Relaxed structures: C10H22Cl4Se2Sn

Hydrostatic pressure was applied to C10H22Cl4Se2Sn. The atoms and the lattice relaxed at each pressure.

C10H22Cl4Se2Sn (C2/c), relaxed in HSE06+D3 (VASP):
{"group": "C2/c", "cell": {"a": 9.232, "b": 11.855, "c": 17.161, "beta": 101.99}, "sites": [["C", "8f", 0.0306, 0.2203, 0.2944], ["C", "8f", 0.1484, 0.4019, 0.4836], ["C", "8f", 0.1798, 0.4695, 0.8716], ["C", "8f", 0.2276, 0.4953, 0.9599], ["C", "8f", 0.2401, 0.1277, 0.1581], ["Cl", "8f", 0.0564, 0.2072, 0.6549], ["Cl", "8f", 0.2416, 0.4425, 0.1812], ["H", "8f", 0.007, 0.2962, 0.1799], ["H", "8f", 0.0283, 0.4101, 0.4648], ["H", "8f", 0.0618, 0.448, 0.8578], ["H", "8f", 0.1513, 0.2194, 0.3091], ["H", "8f", 0.1527, 0.01, 0.5245], ["H", "8f", 0.1734, 0.3894, 0.5479], ["H", "8f", 0.1819, 0.3258, 0.4561], ["H", "8f", 0.1912, 0.4551, 0.3367], ["H", "8f", 0.207, 0.4219, 0.9948], ["H", "8f", 0.2165, 0.3556, 0.779], ["H", "8f", 0.2452, 0.205, 0.1245], ["Se", "8f", 0.0283, 0.0957, 0.1453], ["Sn", "4e", 0, 0.075, 0.75]]}

C10H22Cl4Se2Sn (C2/c), relaxed in rVV10 (our DFT code):
{"group": "C2/c", "cell": {"a": 9.203, "b": 11.761, "c": 16.923, "beta": 103.06}, "sites": [["C", "8f", 0.0332, 0.2236, 0.2954], ["C", "8f", 0.1457, 0.3991, 0.4862], ["C", "8f", 0.1755, 0.4723, 0.8703], ["C", "8f", 0.225, 0.4969, 0.9613], ["C", "8f", 0.2448, 0.127, 0.1593], ["Cl", "8f", 0.0551, 0.2135, 0.6505], ["Cl", "8f", 0.2316, 0.4391, 0.1775], ["H", "8f", 0.0045, 0.3003, 0.1782], ["H", "8f", 0.0238, 0.4078, 0.4667], ["H", "8f", 0.0556, 0.4513, 0.8549], ["H", "8f", 0.1535, 0.0118, 0.522], ["H", "8f", 0.1556, 0.2221, 0.3104], ["H", "8f", 0.173, 0.3873, 0.5523], ["H", "8f", 0.1782, 0.3212, 0.4585], ["H", "8f", 0.1884, 0.451, 0.3353], ["H", "8f", 0.2047, 0.4216, 0.9961], ["H", "8f", 0.2145, 0.3576, 0.7756], ["H", "8f", 0.2482, 0.2941, 0.8742], ["Se", "8f", 0.0253, 0.0966, 0.1406], ["Sn", "4e", 0, 0.0777, 0.75]]}

C10H22Cl4Se2Sn (C2/c), relaxed in r2SCAN+D3(BJ) (our DFT code):
{"group": "C2/c", "cell": {"a": 9.192, "b": 11.693, "c": 16.969, "beta": 102.3}, "sites": [["C", "8f", 0.0325, 0.2247, 0.2948], ["C", "8f", 0.1475, 0.4013, 0.4848], ["C", "8f", 0.1792, 0.4692, 0.8713], ["C", "8f", 0.2275, 0.4945, 0.9611], ["C", "8f", 0.2411, 0.1301, 0.1584], ["Cl", "8f", 0.0544, 0.2082, 0.6528], ["Cl", "8f", 0.2376, 0.4436, 0.1809], ["H", "8f", 0.0047, 0.3015, 0.1788], ["H", "8f", 0.0269, 0.4105, 0.4655], ["H", "8f", 0.0604, 0.448, 0.8569], ["H", "8f", 0.1522, 0.0095, 0.523], ["H", "8f", 0.1538, 0.2233, 0.309], ["H", "8f", 0.173, 0.3883, 0.5499], ["H", "8f", 0.1804, 0.3242, 0.4568], ["H", "8f", 0.192, 0.4544, 0.3365], ["H", "8f", 0.207, 0.4196, 0.9958], ["H", "8f", 0.2171, 0.3532, 0.7778], ["H", "8f", 0.247, 0.2084, 0.1243], ["Se", "8f", 0.0262, 0.0984, 0.143], ["Sn", "4e", 0, 0.0735, 0.75]]}

C10H22Cl4Se2Sn (C2/c), at 0.5 GPa, relaxed in HSE06+D3 (VASP):
{"group": "C2/c", "cell": {"a": 9.095, "b": 11.572, "c": 16.781, "beta": 100.85}, "sites": [["C", "8f", 0.0343, 0.2425, 0.2946], ["C", "8f", 0.1545, 0.4035, 0.4866], ["C", "8f", 0.1826, 0.4527, 0.8788], ["C", "8f", 0.2314, 0.4864, 0.9672], ["C", "8f", 0.2365, 0.1494, 0.1492], ["Cl", "8f", 0.0533, 0.1925, 0.6512], ["Cl", "8f", 0.2375, 0.4619, 0.186], ["H", "8f", 0.0003, 0.3209, 0.3222], ["H", "8f", 0.0332, 0.4096, 0.4669], ["H", "8f", 0.0635, 0.4304, 0.8671], ["H", "8f", 0.1471, 0.0007, 0.0183], ["H", "8f", 0.1563, 0.24, 0.3057], ["H", "8f", 0.1765, 0.3852, 0.5515], ["H", "8f", 0.1933, 0.4731, 0.3401], ["H", "8f", 0.1937, 0.3297, 0.4559], ["H", "8f", 0.2082, 0.4156, 0.0063], ["H", "8f", 0.2185, 0.3285, 0.788], ["H", "8f", 0.2395, 0.226, 0.1116], ["Se", "8f", 0.023, 0.1162, 0.1412], ["Sn", "4e", 0, 0.0568, 0.75]]}

C10H22Cl4Se2Sn (C2/c), at 0.5 GPa, relaxed in rVV10 (our DFT code):
{"group": "C2/c", "cell": {"a": 9.138, "b": 11.6, "c": 16.625, "beta": 103.08}, "sites": [["C", "8f", 0.0342, 0.2318, 0.2961], ["C", "8f", 0.146, 0.3984, 0.4869], ["C", "8f", 0.1746, 0.4672, 0.871], ["C", "8f", 0.2238, 0.4941, 0.9633], ["C", "8f", 0.245, 0.1346, 0.1575], ["Cl", "8f", 0.0543, 0.2089, 0.648], ["Cl", "8f", 0.2298, 0.4451, 0.1777], ["H", "8f", 0.0031, 0.3097, 0.1769], ["H", "8f", 0.0232, 0.4054, 0.4665], ["H", "8f", 0.0537, 0.4463, 0.8553], ["H", "8f", 0.1535, 0.0076, 0.5196], ["H", "8f", 0.1574, 0.2301, 0.3109], ["H", "8f", 0.1724, 0.385, 0.554], ["H", "8f", 0.1817, 0.321, 0.4583], ["H", "8f", 0.1883, 0.4562, 0.3346], ["H", "8f", 0.2016, 0.4192, 0.9994], ["H", "8f", 0.2147, 0.3482, 0.7765], ["H", "8f", 0.2475, 0.2865, 0.8776], ["Se", "8f", 0.0242, 0.1038, 0.1384], ["Sn", "4e", 0, 0.072, 0.75]]}

C10H22Cl4Se2Sn (C2/c), at 0.5 GPa, relaxed in r2SCAN+D3(BJ) (our DFT code):
{"group": "C2/c", "cell": {"a": 9.057, "b": 11.434, "c": 16.634, "beta": 101.06}, "sites": [["C", "8f", 0.0363, 0.2461, 0.2948], ["C", "8f", 0.1532, 0.4026, 0.4874], ["C", "8f", 0.1824, 0.4522, 0.8787], ["C", "8f", 0.2315, 0.486, 0.9683], ["C", "8f", 0.2368, 0.1519, 0.1488], ["Cl", "8f", 0.0522, 0.1943, 0.6499], ["Cl", "8f", 0.2339, 0.4624, 0.1857], ["H", "8f", 0.0035, 0.3255, 0.3231], ["H", "8f", 0.0315, 0.4097, 0.4669], ["H", "8f", 0.0626, 0.4302, 0.8666], ["H", "8f", 0.1466, 0.0005, 0.0172], ["H", "8f", 0.1586, 0.2427, 0.3051], ["H", "8f", 0.1747, 0.3836, 0.5527], ["H", "8f", 0.1921, 0.3282, 0.456], ["H", "8f", 0.1945, 0.4728, 0.34], ["H", "8f", 0.2084, 0.4142, 0.0075], ["H", "8f", 0.2193, 0.3255, 0.7876], ["H", "8f", 0.2403, 0.2288, 0.1107], ["Se", "8f", 0.0207, 0.1184, 0.1392], ["Sn", "4e", 0, 0.0559, 0.75]]}

C10H22Cl4Se2Sn (C2/c), at 1 GPa, relaxed in HSE06+D3 (VASP):
{"group": "C2/c", "cell": {"a": 8.991, "b": 11.434, "c": 16.54, "beta": 100.35}, "sites": [["C", "8f", 0.0356, 0.2503, 0.2949], ["C", "8f", 0.1559, 0.4024, 0.4883], ["C", "8f", 0.1819, 0.4469, 0.882], ["C", "8f", 0.2332, 0.4849, 0.9704], ["C", "8f", 0.2358, 0.157, 0.1454], ["Cl", "8f", 0.0528, 0.1884, 0.6494], ["Cl", "8f", 0.2344, 0.4686, 0.1877], ["H", "8f", 0.0018, 0.3296, 0.3232], ["H", "8f", 0.0333, 0.4088, 0.4693], ["H", "8f", 0.062, 0.4234, 0.8722], ["H", "8f", 0.1442, 0.0016, 0.0168], ["H", "8f", 0.1587, 0.2477, 0.305], ["H", "8f", 0.1783, 0.381, 0.5536], ["H", "8f", 0.1903, 0.4798, 0.341], ["H", "8f", 0.1953, 0.3295, 0.4553], ["H", "8f", 0.2115, 0.4154, 0.0122], ["H", "8f", 0.2185, 0.319, 0.7914], ["H", "8f", 0.2381, 0.2334, 0.1062], ["Se", "8f", 0.0209, 0.1229, 0.1391], ["Sn", "4e", 0, 0.0512, 0.75]]}

C10H22Cl4Se2Sn (C2/c), at 1 GPa, relaxed in rVV10 (our DFT code):
{"group": "C2/c", "cell": {"a": 8.977, "b": 11.387, "c": 16.415, "beta": 100.77}, "sites": [["C", "8f", 0.0387, 0.2552, 0.2952], ["C", "8f", 0.154, 0.4002, 0.4895], ["C", "8f", 0.1793, 0.4458, 0.8823], ["C", "8f", 0.2314, 0.4851, 0.9721], ["C", "8f", 0.2386, 0.1605, 0.144], ["Cl", "8f", 0.0537, 0.1914, 0.6463], ["Cl", "8f", 0.2262, 0.4693, 0.1862], ["H", "8f", 0.0068, 0.3356, 0.3243], ["H", "8f", 0.0303, 0.4062, 0.4694], ["H", "8f", 0.0579, 0.4227, 0.872], ["H", "8f", 0.1446, 0.0017, 0.0147], ["H", "8f", 0.1626, 0.2511, 0.3042], ["H", "8f", 0.1762, 0.3783, 0.5558], ["H", "8f", 0.1889, 0.4809, 0.3402], ["H", "8f", 0.195, 0.3271, 0.4561], ["H", "8f", 0.2089, 0.4154, 0.0147], ["H", "8f", 0.2178, 0.3148, 0.7915], ["H", "8f", 0.2419, 0.2371, 0.1039], ["Se", "8f", 0.0173, 0.1266, 0.1347], ["Sn", "4e", 0, 0.0505, 0.75]]}

C10H22Cl4Se2Sn (C2/c), at 1 GPa, relaxed in r2SCAN+D3(BJ) (our DFT code):
{"group": "C2/c", "cell": {"a": 8.959, "b": 11.306, "c": 16.403, "beta": 100.46}, "sites": [["C", "8f", 0.0376, 0.2536, 0.295], ["C", "8f", 0.1548, 0.4013, 0.4892], ["C", "8f", 0.1813, 0.4468, 0.8819], ["C", "8f", 0.2329, 0.4847, 0.9714], ["C", "8f", 0.2372, 0.1591, 0.1453], ["Cl", "8f", 0.0524, 0.1897, 0.6481], ["Cl", "8f", 0.2315, 0.4689, 0.1874], ["H", "8f", 0.0062, 0.3342, 0.3241], ["H", "8f", 0.0319, 0.4081, 0.4695], ["H", "8f", 0.0607, 0.424, 0.8718], ["H", "8f", 0.144, 0.0016, 0.0157], ["H", "8f", 0.1609, 0.2495, 0.304], ["H", "8f", 0.1769, 0.3795, 0.5549], ["H", "8f", 0.1916, 0.479, 0.3409], ["H", "8f", 0.1946, 0.3278, 0.4558], ["H", "8f", 0.2107, 0.4141, 0.0132], ["H", "8f", 0.2185, 0.3166, 0.7907], ["H", "8f", 0.2406, 0.2361, 0.1059], ["Se", "8f", 0.0194, 0.1252, 0.1373], ["Sn", "4e", 0, 0.0499, 0.75]]}

C10H22Cl4Se2Sn (C2/c), at 2 GPa, relaxed in HSE06+D3 (VASP):
{"group": "C2/c", "cell": {"a": 8.852, "b": 11.234, "c": 16.211, "beta": 100.28}, "sites": [["C", "8f", 0.039, 0.2587, 0.2952], ["C", "8f", 0.1562, 0.4019, 0.4898], ["C", "8f", 0.182, 0.4406, 0.8847], ["C", "8f", 0.2324, 0.4814, 0.9744], ["C", "8f", 0.2341, 0.1659, 0.1414], ["Cl", "8f", 0.0511, 0.1841, 0.6472], ["Cl", "8f", 0.2296, 0.4758, 0.1893], ["H", "8f", 0.0093, 0.3402, 0.3248], ["H", "8f", 0.0321, 0.4065, 0.4686], ["H", "8f", 0.06, 0.4176, 0.8744], ["H", "8f", 0.1428, 0.0073, 0.0117], ["H", "8f", 0.1636, 0.2542, 0.3031], ["H", "8f", 0.1761, 0.378, 0.5559], ["H", "8f", 0.1922, 0.4857, 0.3424], ["H", "8f", 0.2006, 0.3302, 0.4557], ["H", "8f", 0.2065, 0.4127, 0.0175], ["H", "8f", 0.2194, 0.3078, 0.7945], ["H", "8f", 0.2363, 0.2424, 0.1004], ["Se", "8f", 0.017, 0.1307, 0.136], ["Sn", "4e", 0, 0.0445, 0.75]]}

C10H22Cl4Se2Sn (C2/c), at 2 GPa, relaxed in rVV10 (our DFT code):
{"group": "C2/c", "cell": {"a": 8.869, "b": 11.172, "c": 16.142, "beta": 100.62}, "sites": [["C", "8f", 0.0413, 0.2649, 0.2953], ["C", "8f", 0.156, 0.4004, 0.4907], ["C", "8f", 0.1805, 0.4389, 0.885], ["C", "8f", 0.2308, 0.4802, 0.976], ["C", "8f", 0.2365, 0.1702, 0.1401], ["Cl", "8f", 0.0524, 0.1865, 0.6437], ["Cl", "8f", 0.2231, 0.4781, 0.1884], ["H", "8f", 0.013, 0.3475, 0.3255], ["H", "8f", 0.0313, 0.404, 0.4681], ["H", "8f", 0.0573, 0.4169, 0.8735], ["H", "8f", 0.1434, 0.0098, 0.0089], ["H", "8f", 0.1663, 0.2588, 0.3024], ["H", "8f", 0.1749, 0.3758, 0.5575], ["H", "8f", 0.1932, 0.4872, 0.3422], ["H", "8f", 0.2027, 0.4112, 0.0194], ["H", "8f", 0.203, 0.3287, 0.4565], ["H", "8f", 0.2195, 0.3029, 0.7947], ["H", "8f", 0.2399, 0.2471, 0.0983], ["Se", "8f", 0.0135, 0.1355, 0.1319], ["Sn", "4e", 0, 0.0432, 0.75]]}

C10H22Cl4Se2Sn (C2/c), at 2 GPa, relaxed in r2SCAN+D3(BJ) (our DFT code):
{"group": "C2/c", "cell": {"a": 8.837, "b": 11.105, "c": 16.091, "beta": 100.26}, "sites": [["C", "8f", 0.0404, 0.2628, 0.2953], ["C", "8f", 0.1564, 0.4007, 0.4907], ["C", "8f", 0.1819, 0.4405, 0.8849], ["C", "8f", 0.2327, 0.4809, 0.9755], ["C", "8f", 0.2358, 0.1682, 0.1414], ["Cl", "8f", 0.0509, 0.1852, 0.6456], ["Cl", "8f", 0.2276, 0.4767, 0.1893], ["H", "8f", 0.0118, 0.3453, 0.3254], ["H", "8f", 0.0322, 0.4057, 0.4691], ["H", "8f", 0.0594, 0.4183, 0.8744], ["H", "8f", 0.1422, 0.008, 0.0105], ["H", "8f", 0.1649, 0.2572, 0.3025], ["H", "8f", 0.1758, 0.3759, 0.5571], ["H", "8f", 0.194, 0.4851, 0.3427], ["H", "8f", 0.2012, 0.3287, 0.456], ["H", "8f", 0.2064, 0.4114, 0.0188], ["H", "8f", 0.2191, 0.3054, 0.7939], ["H", "8f", 0.2391, 0.2454, 0.1001], ["Se", "8f", 0.0161, 0.1334, 0.1342], ["Sn", "4e", 0, 0.0431, 0.75]]}
